Relaxed structures: Cd2ZnSeTe2

One point defect at a time was put into Cd2ZnSeTe2: Zn vacancy; Te-on-Se antisite. The perfect cell has 30 atoms. Its lattice was held, and the atoms relaxed.

Cd2ZnSeTe2 (I-4m2), relaxed in r2SCAN:
{"group": "I-4m2", "cell": {"a": 4.426, "c": 18.872}, "sites": [["Cd", "4e", 0, 0, 0.3296], ["Se", "2c", 0, 0.5, 0.25], ["Te", "4f", 0, 0.5, 0.5784], ["Zn", "2a", 0, 0, 0]]}

A neutral Zn vacancy in Cd2ZnSeTe2 (I-4m2), 30-atom cell, relaxed in r2SCAN:
{"group": "I-4", "cell": {"a": 9.896, "c": 18.872}, "sites": [["Cd", "4e", 0, 0, 0.3282], ["Cd", "8g", 0.0911, 0.2975, 0.8318], ["Cd", "8g", 0.1065, 0.295, 0.1689], ["Se", "2d", 0, 0.5, 0.75], ["Se", "8g", 0.0997, 0.8003, 0.2484], ["Te", "4f", 0, 0.5, 0.0784], ["Te", "8g", 0.0965, 0.8099, 0.9276], ["Te", "8g", 0.1013, 0.7998, 0.5785], ["Zn", "8g", 0.1029, 0.3024, 0.5031]]}

A neutral Zn vacancy in Cd2ZnSeTe2 (I-4m2), 30-atom cell, relaxed in PBEsol:
{"group": "I-4", "cell": {"a": 9.811, "c": 18.689}, "sites": [["Cd", "4e", 0, 0, 0.3284], ["Cd", "8g", 0.0896, 0.297, 0.8323], ["Cd", "8g", 0.1062, 0.2938, 0.1686], ["Se", "2d", 0, 0.5, 0.75], ["Se", "8g", 0.1005, 0.8002, 0.2486], ["Te", "4f", 0, 0.5, 0.0785], ["Te", "8g", 0.0941, 0.8156, 0.9296], ["Te", "8g", 0.1003, 0.7986, 0.5785], ["Zn", "8g", 0.1052, 0.3029, 0.503]]}

A neutral Te-on-Se antisite in Cd2ZnSeTe2 (I-4m2), 30-atom cell, relaxed in r2SCAN:
{"group": "I-4", "cell": {"a": 9.896, "c": 18.872}, "sites": [["Cd", "4e", 0, 0, 0.1701], ["Cd", "8g", 0.1034, 0.3021, 0.6701], ["Cd", "8g", 0.105, 0.2886, 0.3331], ["Se", "8g", 0.0941, 0.7991, 0.7499], ["Te", "2c", 0, 0.5, 0.25], ["Te", "4f", 0, 0.5, 0.578], ["Te", "8g", 0.1019, 0.8022, 0.0775], ["Te", "8g", 0.1019, 0.8013, 0.4226], ["Zn", "2b", 0, 0, 0.5], ["Zn", "8g", 0.0979, 0.3008, 0.0008]]}

A neutral Te-on-Se antisite in Cd2ZnSeTe2 (I-4m2), 30-atom cell, relaxed in PBEsol:
{"group": "I-4", "cell": {"a": 9.811, "c": 18.689}, "sites": [["Cd", "4e", 0, 0, 0.1701], ["Cd", "8g", 0.1033, 0.302, 0.6702], ["Cd", "8g", 0.1049, 0.2888, 0.3331], ["Se", "8g", 0.0943, 0.7992, 0.7499], ["Te", "2c", 0, 0.5, 0.25], ["Te", "4f", 0, 0.5, 0.5782], ["Te", "8g", 0.102, 0.8012, 0.4225], ["Te", "8g", 0.102, 0.8023, 0.0776], ["Zn", "2b", 0, 0, 0.5], ["Zn", "8g", 0.0978, 0.3009, 0.0008]]}
